Relaxed structures: IrGaS

In IrGaS, one S atom in 8 was replaced by Cl or Br. All runs used one cell of 24 atoms, in which the atoms and the lattice relaxed.

IrGaS (Pmn21), relaxed in r2SCAN+D3(BJ) (our DFT code):
{"group": "Pmn2_1", "cell": {"a": 2.906, "b": 5.417, "c": 6.12}, "sites": [["Ga", "2a", 0, 0.5782, 0.0014], ["Ir", "2a", 0, 0.779, 0.6444], ["S", "2a", 0, 0.9211, 0.2637]]}

Cl substituting for S in IrGaS (Pmn21), 1 in 8, relaxed in r2SCAN (our DFT code):
24
Lattice="-5.9012 -5.4535 -0.0119 5.9012 -5.4535 -0.0119 0 -5.4402 6.1452" pbc="T T T"
Ga 0 -5.175 0.106
S -1.465 -7.772 1.44
S 1.465 -7.772 1.44
S -4.405 -7.741 1.433
S 4.405 -7.741 1.433
Ir 0 -9.415 2.077
Ir -2.954 -9.38 2.16
Ir 2.954 -9.38 2.16
Ir 0 -3.913 2.163
Ga -1.467 -11.323 3.03
Ga 1.467 -11.323 3.03
Ga -1.502 -5.84 3.094
Ga 1.502 -5.84 3.094
S 0 -14.036 4.484
S -2.976 -8.605 4.497
S 2.976 -8.605 4.497
Cl 0 -8.604 4.576
Ir -1.462 -12.431 5.22
Ir 1.462 -12.431 5.22
Ir -1.608 -6.892 5.296
Ir 1.608 -6.892 5.296
Ga 0 -15.959 6.053
Ga -2.963 -10.445 6.114
Ga 2.963 -10.445 6.114

Cl substituting for S in IrGaS (Pmn21), 1 in 8, relaxed in PBEsol (GPAW):
24
Lattice="-5.8105 -5.4633 -0.0116 5.8105 -5.4633 -0.0116 0 -5.4503 6.0974" pbc="T T T"
Ga 0 -5.18 0.111
S -1.445 -7.763 1.405
S 1.445 -7.763 1.405
S -4.34 -7.736 1.403
S 4.34 -7.736 1.403
Ir 0 -9.407 2.085
Ir -2.909 -9.377 2.158
Ir 2.909 -9.377 2.158
Ir 0 -3.897 2.163
Ga -1.45 -11.335 3.017
Ga 1.45 -11.335 3.017
Ga -1.47 -5.849 3.07
Ga 1.47 -5.849 3.07
S 0 -14.077 4.431
S -2.925 -8.631 4.441
S 2.925 -8.631 4.441
Cl 0 -8.667 4.506
Ir -1.448 -12.468 5.197
Ir 1.448 -12.468 5.197
Ir -1.549 -6.937 5.262
Ir 1.549 -6.937 5.262
Ga 0 -15.981 6.022
Ga -2.919 -10.477 6.077
Ga 2.919 -10.477 6.077

Cl substituting for S in IrGaS (Pmn21), 1 in 8, relaxed in r2SCAN+D3(BJ) (our DFT code):
24
Lattice="-5.8595 -5.4348 -0.0119 5.8595 -5.4348 -0.0119 0 -5.4215 6.1143" pbc="T T T"
Ga 0 -5.148 0.098
S -4.376 -7.707 1.425
S -1.456 -7.734 1.433
S 1.456 -7.734 1.433
S 4.376 -7.707 1.425
Ir 0 -9.38 2.073
Ir -2.933 -9.347 2.152
Ir 2.933 -9.347 2.152
Ir 0 -3.898 2.156
Ga -1.459 -11.287 3.013
Ga 1.459 -11.287 3.013
Ga -1.487 -5.825 3.073
Ga 1.487 -5.825 3.073
S 0 -13.993 4.462
S -2.952 -8.581 4.473
Cl 0 -8.598 4.549
S 2.952 -8.581 4.473
Ir -1.455 -12.387 5.198
Ir 1.455 -12.387 5.198
Ir -1.584 -6.872 5.271
Ir 1.584 -6.872 5.271
Ga 0 -15.896 6.023
Ga -2.943 -10.409 6.082
Ga 2.943 -10.409 6.082

Br substituting for S in IrGaS (Pmn21), 1 in 8, relaxed in r2SCAN (our DFT code):
24
Lattice="-5.929 -5.4693 -0.021 5.929 -5.4693 -0.021 0 -5.4459 6.1528" pbc="T T T"
Ga 0 -5.228 0.145
S -4.424 -7.76 1.427
S -1.472 -7.798 1.425
S 1.472 -7.798 1.425
S 4.424 -7.76 1.427
Ir 0 -9.45 2.044
Ir -2.972 -9.399 2.144
Ir 2.972 -9.399 2.144
Ir 0 -3.921 2.171
Ga -1.476 -11.355 3.015
Ga 1.476 -11.355 3.015
Ga -1.519 -5.84 3.097
Ga 1.519 -5.84 3.097
S 0 -14.064 4.472
S -3.005 -8.614 4.497
S 3.005 -8.614 4.497
Br 0 -8.646 4.556
Ir -1.459 -12.456 5.216
Ir 1.459 -12.456 5.216
Ir -1.65 -6.888 5.301
Ir 1.65 -6.888 5.301
Ga 0 -16.007 6.026
Ga -2.964 -10.456 6.116
Ga 2.964 -10.456 6.116

Br substituting for S in IrGaS (Pmn21), 1 in 8, relaxed in PBEsol (GPAW):
24
Lattice="-5.8309 -5.4803 -0.0231 5.8309 -5.4803 -0.0231 0 -5.4543 6.1051" pbc="T T T"
Ga 0 -5.245 0.161
S -4.353 -7.753 1.393
S -1.451 -7.79 1.387
S 1.451 -7.79 1.387
S 4.353 -7.753 1.393
Ir 0 -9.447 2.036
Ir -2.923 -9.399 2.138
Ir 2.923 -9.399 2.138
Ir 0 -3.902 2.17
Ga -1.458 -11.366 2.998
Ga 1.458 -11.366 2.998
Ga -1.483 -5.852 3.072
Ga 1.483 -5.852 3.072
S 0 -14.101 4.412
S -2.948 -8.641 4.438
S 2.948 -8.641 4.438
Br 0 -8.723 4.5
Ir -1.446 -12.49 5.19
Ir 1.446 -12.49 5.19
Ir -1.586 -6.929 5.269
Ir 1.586 -6.929 5.269
Ga 0 -16.025 5.98
Ga -2.915 -10.486 6.076
Ga 2.915 -10.486 6.076

Br substituting for S in IrGaS (Pmn21), 1 in 8, relaxed in r2SCAN+D3(BJ) (our DFT code):
24
Lattice="-5.8848 -5.4505 -0.0219 5.8848 -5.4505 -0.0219 0 -5.426 6.1222" pbc="T T T"
Ga 0 -5.205 0.141
S -1.462 -7.761 1.416
S 1.462 -7.761 1.416
S -4.392 -7.725 1.418
S 4.392 -7.725 1.418
Ir 0 -9.415 2.037
Ir -2.95 -9.367 2.135
Ir 2.95 -9.367 2.135
Ir 0 -3.905 2.163
Ga -1.467 -11.317 2.997
Ga 1.467 -11.317 2.997
Ga -1.503 -5.826 3.076
Ga 1.503 -5.826 3.076
S 0 -14.02 4.448
S -2.98 -8.59 4.472
Br 0 -8.638 4.531
S 2.98 -8.59 4.472
Ir -1.452 -12.41 5.193
Ir 1.452 -12.41 5.193
Ir -1.623 -6.867 5.276
Ir 1.623 -6.867 5.276
Ga 0 -15.942 5.993
Ga -2.943 -10.418 6.083
Ga 2.943 -10.418 6.083
